Relaxed structures from a DFT study of interstitial Cu in CeO2 (Fm-3m)

They can include metastable forms and reference structures, such as a clean host or a free molecule. Learned potentials proposed many of the starting structures, and made any amorphous part.

A periodic cell (Ce20CuO40, charge +1), relaxed in r2SCAN:
61
Lattice="-2.7188 5.4377 8.1565 8.1565 5.4377 2.7188 -8.1565 5.4377 -2.7188" pbc="T T T"
O -4.083 4.08 -1.35
O -6.79 6.792 -1.371
O -4.082 6.794 -1.356
Ce -2.719 2.716 -0.004
Ce -5.438 5.449 0.013
Ce -2.719 8.155 -0.002
O -1.353 4.081 1.344
O 1.362 4.08 1.342
O -1.352 9.515 1.349
O -4.071 4.078 1.359
O 4.071 4.077 1.365
O -6.812 6.818 1.379
O -4.062 6.79 1.363
O -1.355 6.794 1.35
O 1.352 6.792 1.365
O 4.071 6.792 1.375
O -4.057 9.517 1.364
O 1.356 9.517 1.37
Ce 0.008 2.716 2.612
Ce -2.701 5.423 2.717
Ce 2.717 5.421 2.734
Cu -8.16 8.177 2.713
Ce -5.335 8.153 2.721
Ce -0.012 8.157 2.702
Ce -2.701 10.888 2.719
O -6.833 9.486 4.048
O -1.327 4.05 4.101
O 1.354 4.063 4.086
O -4.065 6.792 4.079
O -1.361 6.801 4.069
O 1.364 6.807 4.075
O 4.086 6.795 4.083
O 6.804 6.793 4.057
O -9.514 9.503 4.065
O -4.075 9.519 4.083
O -1.362 9.506 4.07
O 1.365 9.511 4.075
O -4.09 12.23 4.072
O -1.341 12.249 4.086
Ce 0 5.544 5.435
Ce -2.733 8.158 5.447
Ce 2.733 8.156 5.422
Ce 0 10.778 5.435
Ce -5.455 10.86 5.434
Ce -2.823 13.592 5.431
O -4.085 6.796 6.787
O -1.364 6.809 6.793
O 1.362 6.8 6.801
O -4.084 9.516 6.792
O -1.365 9.512 6.795
O 1.362 9.506 6.8
O 4.073 9.519 6.788
O -4.094 12.228 6.788
O 1.347 12.246 6.784
O -1.339 12.26 6.77
Ce -2.717 10.889 8.137
Ce 0.012 8.157 8.167
Ce 2.702 10.889 8.152
Ce -0.007 13.591 8.257
O 4.056 9.517 9.505
Ce 5.44 10.859 10.854

A periodic cell (Ce20CuO40, charge +3), relaxed in r2SCAN:
61
Lattice="-2.7188 5.4377 8.1565 8.1565 5.4377 2.7188 -8.1565 5.4377 -2.7188" pbc="T T T"
O -6.76 6.798 -1.4
Ce -2.704 2.725 0
Ce -5.401 5.421 0.004
Ce -0.005 5.434 0.018
Ce -2.698 8.158 -0.001
O -4.051 4.039 1.329
O -1.316 4.071 1.309
O -1.315 6.777 1.348
O 1.364 6.788 1.305
O 1.387 4.092 1.407
O 4.072 4.097 1.369
O -6.652 6.642 1.357
O -3.991 6.77 1.358
O 4.066 6.813 1.407
O -4.134 9.487 1.364
O -1.389 9.499 1.352
O 1.354 9.52 1.395
O -7.055 9.212 1.529
Ce 0.031 2.698 2.534
Ce -2.687 5.432 2.713
Ce 2.757 5.438 2.696
Ce -5.28 8.02 2.727
Cu -8.141 8.158 2.717
Ce -0.011 8.159 2.703
Ce -2.759 10.821 2.677
O -7.075 9.223 3.892
O 1.366 6.673 4.037
O -1.449 4.225 4.083
O 4.091 6.747 4.071
O -3.998 6.796 4.102
O 6.783 6.767 4.137
O -1.346 6.93 4.078
O 1.386 9.386 4.084
O -4.154 9.518 4.08
O -1.374 9.642 4.068
O -9.629 9.68 4.078
O -3.968 12.236 4.066
O -1.051 12.53 4.257
Ce -0.1 5.611 5.435
Ce 2.754 8.095 5.409
Ce 0.136 10.708 5.431
Ce -2.845 13.739 5.418
Ce -2.723 8.224 5.457
Ce -5.361 10.933 5.471
O -1.07 12.541 6.622
O -6.753 9.55 6.729
O 1.406 6.676 6.802
O -4.075 6.846 6.822
O -1.353 6.936 6.783
O 1.376 9.387 6.792
O 4.025 9.525 6.766
O -4.056 9.568 6.798
O -1.331 9.642 6.828
O 1.483 12.095 6.788
O -6.728 12.257 6.8
O -3.984 12.267 6.786
Ce -2.721 5.464 8.148
Ce 0.044 8.158 8.173
Ce 2.717 10.883 8.159
Ce -0.002 13.621 8.334
O 4.026 9.551 9.515

A periodic cell (Ce20CuO40, charge +2, atomic moments summing to 0.9 μB), relaxed in r2SCAN:
61
Lattice="-2.7188 5.4377 8.1565 8.1565 5.4377 2.7188 -8.1565 5.4377 -2.7188" pbc="T T T"
O -6.767 6.796 -1.391
Ce -2.702 2.721 -0.003
Ce -5.411 5.431 0.01
Ce -2.704 8.16 -0.003
O -4.051 4.051 1.341
O -1.316 4.082 1.308
O -1.322 6.789 1.339
O 1.368 6.786 1.34
O 1.384 4.094 1.373
O 4.073 4.092 1.373
O -6.69 6.692 1.366
O -4.006 6.78 1.357
O 4.068 6.797 1.405
O -4.093 9.51 1.371
O -1.374 9.516 1.354
O 1.362 9.522 1.385
Ce 0.032 2.712 2.571
Ce -2.687 5.427 2.712
Ce 2.732 5.42 2.721
Ce -5.297 8.072 2.728
Cu -8.139 8.158 2.72
Ce -0.003 8.161 2.694
Ce -2.717 10.866 2.707
O -6.979 9.316 3.962
O -1.408 4.176 4.072
O 1.376 6.728 4.053
O -4.01 6.795 4.09
O 4.095 6.76 4.08
O 6.794 6.783 4.104
O -1.342 6.889 4.069
O 1.38 9.429 4.084
O -4.114 9.524 4.079
O -9.59 9.626 4.067
O -1.363 9.595 4.068
O -4.01 12.232 4.072
O 1.206 3.88 4.176
O -1.143 12.441 4.191
Ce -0.053 5.577 5.43
Ce 2.755 8.12 5.416
Ce 0.087 10.742 5.44
Ce -5.407 10.89 5.443
Ce -2.826 13.683 5.424
Ce -2.722 8.199 5.452
O -1.173 12.437 6.697
O 1.397 6.723 6.801
O -4.073 6.829 6.808
O -1.347 6.889 6.785
O 1.375 9.428 6.8
O -6.761 9.536 6.765
O 4.044 9.522 6.779
O -4.062 9.558 6.788
O -1.343 9.591 6.816
O 1.443 12.14 6.799
O -6.75 12.239 6.795
O -4.031 12.246 6.781
Ce -2.713 5.45 8.141
Ce -2.7 10.897 8.149
Ce 0.037 8.158 8.174
Ce 2.72 10.889 8.156
Ce 0.002 13.606 8.299
O 4.038 9.537 9.512

A periodic cell (Ce20CuO40, charge +3), relaxed in r2SCAN:
61
Lattice="-2.7188 5.4377 8.1565 8.1565 5.4377 2.7188 -8.1565 5.4377 -2.7188" pbc="T T T"
O -6.812 6.787 -1.359
O -4.105 6.782 -1.352
Ce -2.738 2.735 -0.037
Ce -5.424 5.458 -0.016
Ce -2.737 8.166 -0.035
O -4.139 4.076 1.325
O -1.404 4.11 1.306
O 1.31 4.094 1.261
O -4.091 6.817 1.336
O -1.377 6.78 1.285
O 1.325 6.791 1.288
O -6.792 6.891 1.311
O -4.083 9.546 1.299
O -1.378 9.516 1.358
O 1.367 9.525 1.388
Ce -0.037 2.813 2.615
Ce -0.024 8.083 2.573
Ce -2.72 10.893 2.642
Ce -2.762 5.448 2.69
Ce 2.688 5.453 2.666
Ce -5.399 8.246 2.666
O -1.412 4.109 4.043
O 1.336 4.112 4.011
O -1.392 6.798 4.03
O 1.345 6.799 4.03
O 4.098 6.784 4.046
O 6.79 6.815 4.03
O -6.789 9.549 4.04
O -4.039 9.527 4.012
O -4.062 12.228 4.028
O -1.39 12.329 4.011
O -4.136 6.79 4.051
O -1.283 9.435 4.133
O 1.244 9.433 4.144
O -9.538 9.545 4.072
Ce -0.023 5.433 5.404
Ce -2.851 8.079 5.398
Ce 2.803 8.079 5.402
Cu -0.025 8.949 5.402
Ce -5.444 10.892 5.39
Ce -0.02 11.42 5.402
Ce -2.804 13.686 5.418
O -1.292 9.432 6.661
O 1.233 9.436 6.671
O -4.111 12.254 6.745
O -4.141 6.78 6.757
O -1.396 6.799 6.771
O 1.344 6.804 6.772
O -6.796 9.548 6.777
O -4.066 9.517 6.752
O 3.993 9.524 6.789
O -1.412 12.326 6.768
O 1.345 12.33 6.79
Ce -2.73 5.444 8.139
Ce -2.781 10.896 8.1
Ce -0.025 8.078 8.233
Ce 2.676 10.897 8.152
Ce -0.007 13.686 8.182
O 1.336 9.517 9.446
O 4.036 9.549 9.499
O 1.325 12.255 9.49

A periodic cell (Ce20CuO40, charge +2, atomic moments summing to 0.9 μB), relaxed in r2SCAN:
61
Lattice="-2.7188 5.4377 8.1565 8.1565 5.4377 2.7188 -8.1565 5.4377 -2.7188" pbc="T T T"
O -6.745 6.885 -1.332
O -4.148 6.854 -1.323
Ce -2.704 2.684 -0.046
Ce -5.454 5.106 -0.031
Cu -5.45 7.642 -0.029
Ce -2.623 8.214 -0.025
O -4.095 4.043 1.346
O -1.409 4.101 1.333
O 1.334 4.097 1.314
O -1.398 6.805 1.346
O 1.33 6.802 1.327
O -6.759 6.857 1.265
O -4.161 6.874 1.275
O -4.092 9.524 1.335
O -1.347 9.539 1.323
O 1.339 9.487 1.311
Ce -0.13 2.778 2.682
Ce -2.76 5.459 2.701
Ce 2.701 5.47 2.687
Ce -0.048 8.123 2.702
Ce -2.739 10.877 2.682
Ce -5.458 8.215 2.802
O -1.407 4.113 4.041
O 1.348 4.07 4.034
O -4.103 6.813 4.043
O 6.803 6.804 4.028
O -9.526 9.526 4.04
O -1.384 9.529 4.032
O -1.373 12.254 4.04
O -1.39 6.8 4.055
O 1.338 6.786 4.063
O 4.074 6.796 4.05
O -6.814 9.544 4.071
O -4.105 9.547 4.085
O 1.327 9.471 4.051
O -4.093 12.235 4.061
Ce -0.011 5.44 5.405
Ce 2.715 8.121 5.441
Ce -2.736 8.173 5.406
Ce -5.444 10.898 5.432
Ce -0.028 10.898 5.378
Ce -2.737 13.607 5.405
O -1.367 9.545 6.726
O 1.34 9.543 6.742
O 1.327 12.247 6.745
O -4.081 6.8 6.76
O -1.37 6.813 6.773
O 1.357 6.81 6.79
O -6.799 9.472 6.762
O -4.089 9.528 6.778
O 4.051 9.526 6.773
O -1.38 12.237 6.751
O -4.101 12.255 6.772
Ce -0.014 8.217 8.013
Ce -2.713 5.459 8.112
Ce -2.733 10.877 8.13
Ce 2.695 10.877 8.128
Ce -0.032 13.56 8.094
O 1.333 9.506 9.494
O 4.091 9.55 9.492
O 1.346 12.222 9.47

A periodic cell (Ce20CuO40, charge +2, atomic moments summing to 0.9 μB), relaxed in r2SCAN:
61
Lattice="-2.7188 5.4377 8.1565 8.1565 5.4377 2.7188 -8.1565 5.4377 -2.7188" pbc="T T T"
O -6.78 6.794 -1.376
Ce -2.587 2.736 0.034
Ce -5.395 5.596 -0.047
Ce -2.699 8.178 -0.026
O -4.121 3.963 1.264
O 1.269 6.782 1.326
O -1.356 9.525 1.33
O 1.369 4.043 1.361
O -1.351 4.091 1.383
O -6.791 6.766 1.385
O -4.075 6.771 1.354
O -1.423 6.794 1.359
O -4.083 9.456 1.353
O 1.431 9.462 1.365
O 3.814 7.094 1.657
Ce -0.008 2.709 2.74
Ce -2.721 5.415 2.711
Ce -5.418 8.141 2.74
Ce -0.146 8.121 2.67
Ce -2.718 10.868 2.725
Ce 2.697 5.324 2.754
Cu 2.659 8.247 2.821
O 1.486 9.381 3.942
O 1.435 6.817 4.008
O -6.792 9.503 4.039
O -1.361 4.068 4.084
O 1.352 4.052 4.087
O -4.058 6.767 4.066
O -1.357 6.767 4.058
O 6.851 6.795 4.07
O -9.504 9.541 4.067
O -4.069 9.487 4.085
O -1.326 9.507 4.075
O -1.353 12.22 4.071
O 4.125 6.732 4.204
O -4.068 12.215 4.155
Ce -0.002 5.432 5.416
Ce -2.705 8.153 5.425
Ce 0.008 10.87 5.421
Ce -5.422 10.859 5.464
Ce -2.697 13.582 5.451
Ce 2.76 8.087 5.586
O -1.318 12.236 6.743
O -4.135 6.787 6.789
O -1.382 6.812 6.785
O 1.346 6.774 6.789
O -4.016 9.499 6.81
O -1.32 9.537 6.78
O 1.385 9.506 6.758
O 4.082 9.509 6.797
O -6.753 9.645 6.757
O -4.055 12.233 6.827
O -6.784 12.354 6.78
O 1.386 12.21 6.876
Ce -2.707 5.435 8.143
Ce -0.014 8.181 8.129
Ce 2.766 10.862 8.134
Ce -0.011 13.626 8.05
Ce -2.697 10.899 8.159
O 4.096 9.519 9.49
O 1.375 9.641 9.484

A periodic cell (Ce20CuO40, charge +1), relaxed in r2SCAN:
61
Lattice="-2.7188 5.4377 8.1565 8.1565 5.4377 2.7188 -8.1565 5.4377 -2.7188" pbc="T T T"
O -4.071 6.738 -1.352
O -6.795 6.758 -1.352
O -4.067 4.042 -1.346
Ce -2.726 2.666 0.009
Ce -5.413 5.39 0.013
Ce -0.121 5.407 0.004
Ce -2.729 8.141 0.002
Ce 0.002 10.821 0.012
O 1.417 4.079 1.309
O -6.787 6.762 1.344
O -4.073 4.038 1.374
O -1.357 4.037 1.362
O 4.096 4.044 1.388
O 4.079 6.746 1.361
O -4.082 6.757 1.375
O -1.379 6.76 1.361
O 1.379 6.755 1.355
O -4.08 9.473 1.393
O -1.356 9.473 1.351
O 1.367 9.485 1.37
Ce 0.01 2.701 2.702
Ce -2.716 5.396 2.735
Ce -5.431 8.111 2.749
Ce 0.017 8.096 2.704
Ce -2.713 10.831 2.719
Ce 2.732 5.404 2.803
O -1.335 9.476 4.047
O -1.352 4.037 4.078
O 1.361 4.03 4.07
O -4.047 6.761 4.094
O -1.338 6.752 4.079
O 1.367 6.757 4.093
O 4.085 6.762 4.101
O 6.804 6.757 4.079
O -9.503 9.46 4.077
O -6.779 9.487 4.078
O -4.053 9.474 4.099
O 1.38 9.471 4.084
O -4.059 12.197 4.087
O -1.34 12.205 4.065
Ce 0.014 10.837 5.307
Ce 0.004 5.385 5.428
Ce -2.68 8.129 5.449
Ce -5.418 10.826 5.423
Ce -2.696 13.549 5.446
Ce 2.728 8.123 5.457
O -1.341 6.727 6.801
O -4.053 6.766 6.816
O 1.381 6.757 6.797
O -4.088 9.476 6.804
O -1.352 9.475 6.796
O 4.083 9.47 6.807
O -4.078 12.2 6.793
O -1.312 12.153 6.83
O 1.369 12.193 6.815
O 1.324 9.52 6.862
Cu -0.091 10.761 8.041
Ce 0.012 7.988 8.16
Ce 2.813 10.842 8.182
Ce 0.019 13.644 8.166
O 4.109 9.474 9.521

A periodic cell (Ce20CuO40, charge +2, atomic moments summing to 0.9 μB), relaxed in r2SCAN:
61
Lattice="-2.7188 5.4377 8.1565 8.1565 5.4377 2.7188 -8.1565 5.4377 -2.7188" pbc="T T T"
O -6.817 6.803 -1.369
O -4.11 6.795 -1.364
Ce -2.741 2.731 -0.037
Ce -5.448 5.447 -0.013
Ce -2.742 8.169 -0.037
O -4.105 4.089 1.328
O -1.386 4.105 1.307
O 1.321 4.098 1.3
O -4.095 6.815 1.333
O -1.373 6.794 1.29
O 1.333 6.803 1.296
O -6.804 6.867 1.319
O -4.086 9.543 1.319
O -1.376 9.526 1.328
O 1.353 9.535 1.345
Ce -0.036 2.785 2.65
Ce -0.017 8.126 2.573
Ce -2.741 5.464 2.688
Ce 2.691 5.465 2.683
Ce -5.429 8.223 2.668
Ce -2.718 10.884 2.67
O -1.396 4.115 4.038
O 1.34 4.114 4.027
O -4.128 6.803 4.044
O -1.381 6.822 4.038
O 1.34 6.822 4.042
O 6.784 6.815 4.036
O -4.079 9.535 4.026
O -6.806 9.553 4.045
O -4.074 12.241 4.038
O -1.385 12.305 4.026
O 4.088 6.795 4.051
O -1.317 9.474 4.091
O 1.287 9.475 4.106
O -9.542 9.552 4.056
Ce -0.023 5.438 5.401
Ce -2.85 8.125 5.395
Ce 2.805 8.126 5.406
Cu -0.022 8.701 5.401
Ce -5.461 10.903 5.396
Ce -0.022 11.238 5.401
Ce -2.773 13.661 5.415
O -1.332 9.474 6.695
O 1.271 9.475 6.71
O -4.134 6.794 6.751
O -1.386 6.821 6.759
O 1.335 6.822 6.764
O -6.816 9.543 6.776
O -4.096 9.526 6.754
O 4.033 9.535 6.777
O -4.107 12.253 6.75
O -1.398 12.304 6.763
O 1.339 12.305 6.776
Ce -2.736 5.464 8.119
Ce -2.754 10.884 8.096
Ce 2.672 10.884 8.132
Ce -0.028 8.125 8.229
Ce -0.009 13.66 8.152
O 1.331 9.526 9.475
O 4.04 9.543 9.483
O 1.326 12.253 9.485

A periodic cell (Ce39CuO78, charge +1), relaxed in r2SCAN:
118
Lattice="-8.1565 5.4377 8.1565 -8.1565 -8.1565 5.4377 8.1565 5.4377 8.1565" pbc="T T T"
O -1.363 -1.356 1.366
Ce -2.717 0.001 2.719
O -4.074 -4.078 4.079
O -4.073 -1.369 4.078
O -1.359 -1.36 4.083
O -4.096 1.38 4.096
O -1.346 1.355 4.074
O 1.363 1.36 4.077
Ce -5.438 -5.423 5.443
Ce -2.709 -2.728 5.443
Ce -5.437 -0.1 5.438
Ce 0.013 -0.012 5.441
Cu -5.444 2.739 5.43
Ce -2.614 2.717 5.436
Ce 2.719 2.719 5.437
O -6.794 -6.796 6.794
O -6.796 -4.08 6.799
O -4.078 -4.082 6.8
O -6.801 -1.369 6.804
O -4.073 -1.374 6.802
O -1.354 -1.365 6.801
O -6.777 1.38 6.777
O -4.09 1.371 6.784
O -1.343 1.355 6.8
O 1.364 1.359 6.797
O -6.789 4.066 6.787
O -4.104 4.054 6.771
O -1.35 4.082 6.803
O 1.36 4.077 6.798
O 4.073 4.078 6.798
Ce -8.144 -5.441 8.145
Ce 2.719 5.422 8.145
Ce -5.437 -2.729 8.171
Ce -8.157 0 8.155
Ce -2.718 0.001 8.154
Ce 0.012 2.722 8.169
Ce -8.157 5.435 8.156
Ce -2.717 5.436 8.157
Ce -5.438 2.718 8.26
O -9.499 -4.075 9.513
O -6.792 -4.077 9.517
O -4.079 -4.077 9.517
O -9.511 -1.354 9.514
O -6.794 -1.356 9.516
O -4.08 -1.355 9.517
O -1.363 -1.354 9.512
O -9.514 1.364 9.517
O -6.802 1.358 9.527
O -4.074 1.359 9.528
O -1.361 1.365 9.517
O 1.36 1.362 9.514
O -6.8 4.083 9.531
O -4.073 4.084 9.525
O -1.354 4.082 9.521
O 1.362 4.078 9.52
O 4.077 4.078 9.519
Ce -8.145 -2.707 10.872
Ce -2.731 -2.707 10.872
Ce -10.865 0.011 10.871
Ce -5.437 -0.005 10.889
Ce -0.01 0.011 10.871
Ce -8.166 2.723 10.886
Ce -2.709 2.723 10.885
Ce 2.719 2.707 10.872
Ce 0 5.439 10.877
Ce -5.438 5.452 10.886
O -9.516 -1.359 12.23
O -6.797 -1.361 12.231
O -4.078 -1.361 12.232
O -1.358 -1.359 12.229
O -12.229 -1.349 12.238
O -9.516 1.359 12.236
O -6.799 1.359 12.235
O -4.075 1.359 12.235
O -1.359 1.36 12.234
O 1.357 1.361 12.236
O -6.796 4.08 12.239
O -4.078 4.079 12.236
O -1.358 4.078 12.241
O 1.357 4.067 12.234
O -4.082 6.797 12.234
O -1.374 6.794 12.231
O 1.373 6.81 12.248
Ce -8.166 -0.005 13.585
Ce -2.708 -0.004 13.584
Ce -5.437 2.723 13.581
Ce -0.008 2.71 13.599
Ce -2.73 5.425 13.598
Ce -0.107 8.156 13.596
O -9.52 -1.363 14.949
O -6.8 -1.365 14.939
O -4.073 -1.366 14.941
O -1.354 -1.363 14.948
O -6.802 1.36 14.945
O -4.073 1.36 14.939
O -12.236 -1.36 14.95
O -9.514 1.354 14.953
O -1.36 1.354 14.954
O -6.794 4.075 14.954
O -4.08 4.075 14.954
O -1.363 4.073 14.957
O -4.08 6.796 14.952
O -1.372 6.792 14.959
O -1.377 9.519 14.958
Ce -5.436 -0.002 16.206
Ce -10.887 -0.003 16.301
Ce -8.157 2.718 16.315
Ce -2.717 2.717 16.315
Ce -5.437 5.449 16.298
Ce -2.731 8.16 16.325
O -6.773 1.336 17.696
O -4.088 1.347 17.683
O -9.526 1.365 17.669
O -6.802 4.09 17.667
O -4.074 4.094 17.668
O -4.079 6.802 17.671
Ce -5.438 2.829 19.032
O -6.8 4.093 20.392

A periodic cell (Ce39CuO78, charge +3), relaxed in r2SCAN:
118
Lattice="-8.1565 5.4377 8.1565 -8.1565 -8.1565 5.4377 8.1565 5.4377 8.1565" pbc="T T T"
O -1.383 -1.278 1.329
Ce -2.787 0.082 2.714
O -4.039 -4.079 4.09
O -4.08 -1.349 4.082
O -1.383 -1.281 4.092
O -4.092 1.374 4.073
O -1.369 1.386 4.08
O 1.367 1.387 4.079
Ce -5.447 -5.419 5.443
Ce -5.437 0.005 5.436
Ce -2.716 2.735 5.436
Ce 2.715 2.735 5.436
Ce -2.755 -2.691 5.467
Ce -0.001 0.084 5.497
O -6.789 -6.767 6.782
O -6.796 -4.072 6.792
O -4.078 -4.053 6.799
O -6.796 -1.372 6.773
O -4.07 -1.358 6.787
O -1.367 -1.348 6.787
O -6.784 1.355 6.843
O -4.078 1.372 6.795
O -1.357 1.373 6.806
O 1.355 1.374 6.807
O -6.797 4.079 6.786
O -4.093 4.065 6.806
O -1.365 4.077 6.804
O 1.363 4.077 6.803
O 4.09 4.065 6.807
Ce -8.157 -0.085 8.042
Ce -2.712 0.009 8.15
Ce -5.404 2.739 8.122
Ce -8.157 -5.426 8.153
Ce -5.444 -2.733 8.158
Ce -0.002 2.74 8.176
Ce -2.712 5.426 8.158
Ce 2.71 5.426 8.159
O -9.519 -4.075 9.516
O -6.796 -4.074 9.517
O -4.075 -4.076 9.519
O -9.525 -1.376 9.514
O -6.79 -1.375 9.514
O -4.052 -1.371 9.51
O -1.352 -1.354 9.496
O -4.118 1.358 9.503
O -1.376 1.368 9.515
O 1.372 1.368 9.514
O -4.078 4.087 9.51
O -1.363 4.079 9.524
O 1.361 4.079 9.524
O 4.077 4.087 9.509
O -6.775 4.16 9.485
O -9.423 1.263 9.609
O -6.892 1.264 9.61
Ce -0.001 0.016 10.848
Ce -8.158 -2.743 10.878
Ce -2.695 -2.732 10.858
Ce -10.994 -0.085 10.876
Ce -5.321 -0.084 10.877
Cu -8.157 0.774 10.872
Ce -2.725 2.729 10.874
Ce 2.722 2.728 10.873
Ce -8.157 3.253 10.867
Ce -0.001 5.419 10.912
Ce -5.372 5.52 10.871
O -9.422 1.258 12.137
O -6.893 1.26 12.137
O -12.266 -1.379 12.233
O -4.05 -1.38 12.232
O -1.352 -1.345 12.212
O -4.12 1.359 12.248
O -1.373 1.363 12.225
O 1.372 1.364 12.226
O -4.08 4.087 12.238
O -1.366 4.077 12.232
O 1.364 4.076 12.231
O -6.776 4.158 12.25
O -4.066 6.812 12.23
O -9.526 -1.379 12.251
O -6.79 -1.377 12.252
O -1.358 6.802 12.27
O 1.357 6.802 12.271
Ce -0.001 -2.635 13.518
Ce -2.713 0.017 13.599
Ce -5.406 2.747 13.625
Ce -0.001 2.697 13.568
Ce -2.722 5.443 13.591
Ce -0.001 8.156 13.596
Ce -8.158 -0.083 13.713
O -1.369 -1.33 14.938
O -9.528 1.363 14.909
O -6.788 1.363 14.911
O -1.363 1.365 14.949
O -6.792 4.09 14.944
O -4.088 4.08 14.944
O -1.363 4.065 14.929
O -1.361 9.516 14.941
O -9.515 -1.37 14.995
O -6.801 -1.371 14.993
O -12.219 -1.334 14.953
O -4.096 -1.334 14.954
O -4.08 1.384 14.955
O -4.08 6.81 14.951
O -1.373 6.792 15
Ce -10.87 0.019 16.325
Ce -5.446 0.019 16.325
Ce -8.158 2.736 16.3
Ce -2.716 2.705 16.314
Ce -5.446 5.447 16.307
Ce -2.753 8.177 16.277
O -9.508 1.364 17.653
O -6.806 1.364 17.653
O -4.084 1.361 17.676
O -6.807 4.084 17.653
O -4.107 4.066 17.666
O -4.04 6.796 17.66
Ce -5.464 2.706 19.014
O -6.807 4.092 20.368

A periodic cell (Ce39CuO78, charge +2, atomic moments summing to 0.9 μB), relaxed in r2SCAN:
118
Lattice="-8.1565 5.4377 8.1565 -8.1565 -8.1565 5.4377 8.1565 5.4377 8.1565" pbc="T T T"
O -1.358 -1.367 1.361
Ce -2.703 -0.02 2.718
O -4.075 -4.135 4.073
O -4.062 -1.436 4.08
O -1.345 -1.379 4.081
O -3.981 1.261 4.081
O -1.288 1.341 4.075
O 1.399 1.36 4.073
Ce -5.438 -5.423 5.448
Ce -2.697 -2.757 5.439
Ce -5.352 -0.132 5.446
Ce 0.04 -0.024 5.439
Ce -2.589 2.631 5.435
Cu -5.442 2.717 5.434
Ce 2.719 2.719 5.438
O -6.62 1.541 6.704
O -4.281 3.876 6.675
O -6.793 -6.785 6.798
O -6.794 -4.056 6.799
O -4.078 -4.103 6.801
O -4.061 -1.428 6.804
O -1.345 -1.376 6.796
O -6.792 -1.31 6.812
O -3.989 1.265 6.799
O -1.29 1.34 6.8
O 1.398 1.356 6.798
O -1.42 4.066 6.811
O 1.325 4.076 6.796
O 4.039 4.078 6.804
Ce -8.143 -5.436 8.144
Ce 2.713 5.418 8.146
Ce -5.445 -2.73 8.178
Ce -8.168 -0.007 8.174
Ce -2.708 -0.013 8.16
Ce 0.015 2.717 8.169
Ce -2.707 5.449 8.172
Ce -5.442 2.715 8.301
O -9.567 -4.086 9.511
O -6.831 -4.079 9.521
O -4.116 -4.075 9.516
O -9.519 -1.362 9.501
O -6.821 -1.365 9.528
O -4.1 -1.353 9.517
O -1.373 -1.343 9.518
O -9.525 1.342 9.517
O -6.821 1.342 9.494
O -1.367 1.38 9.522
O 1.36 1.383 9.513
O -6.791 4.079 9.548
O -4.056 4.093 9.488
O -1.343 4.097 9.534
O 1.357 4.081 9.52
O 4.075 4.066 9.516
O -4.087 1.367 9.559
Ce -8.166 -2.719 10.877
Ce -2.758 -2.694 10.875
Ce -10.877 -0.014 10.871
Ce -5.445 -0.014 10.894
Ce -0.02 0.038 10.875
Ce -8.172 2.718 10.886
Ce -2.709 2.723 10.891
Ce 2.72 2.703 10.866
Ce -0.01 5.427 10.861
Ce -5.431 5.457 10.886
O -12.244 -1.428 12.239
O -9.529 -1.372 12.229
O -6.809 -1.367 12.248
O -4.091 -1.358 12.228
O -1.373 -1.34 12.233
O -9.517 1.338 12.23
O -6.799 1.359 12.212
O -1.358 1.381 12.24
O 1.357 1.416 12.241
O -6.783 4.077 12.242
O -4.066 4.085 12.221
O -1.346 4.091 12.241
O 1.37 4.145 12.231
O -4.043 6.798 12.236
O -1.3 6.809 12.222
O -4.076 1.359 12.257
O 1.559 6.996 12.353
Ce -0.015 -2.699 13.596
Ce -8.166 -0.004 13.578
Ce -2.702 0.001 13.584
Ce -5.429 2.733 13.576
Ce 0.002 2.732 13.599
Ce -2.709 5.438 13.593
Ce -0.132 8.244 13.598
O -12.231 -1.363 14.95
O -9.532 -1.378 14.937
O -4.084 -1.361 14.922
O -9.508 1.338 14.949
O -6.787 1.352 14.911
O -4.053 4.084 14.943
O -4.044 6.798 14.95
O -6.82 -1.375 14.98
O -1.359 -1.352 14.954
O -4.054 1.377 14.975
O -1.349 1.377 14.954
O -6.774 4.072 14.954
O -1.355 4.081 14.969
O -1.309 6.805 14.96
O -1.432 9.535 14.959
O 1.261 9.613 14.951
Ce -5.433 0.003 16.167
Ce -10.89 0.002 16.302
Ce -8.166 2.732 16.311
Ce -2.706 2.726 16.296
Ce -5.43 5.449 16.292
Ce -2.732 8.155 16.327
O -9.585 1.379 17.671
O -6.886 1.452 17.671
O -4.082 4.028 17.658
O -6.813 4.146 17.667
O -4.081 6.774 17.672
O -4.256 1.176 17.764
Ce -5.523 2.849 19.025
O -6.813 4.154 20.391
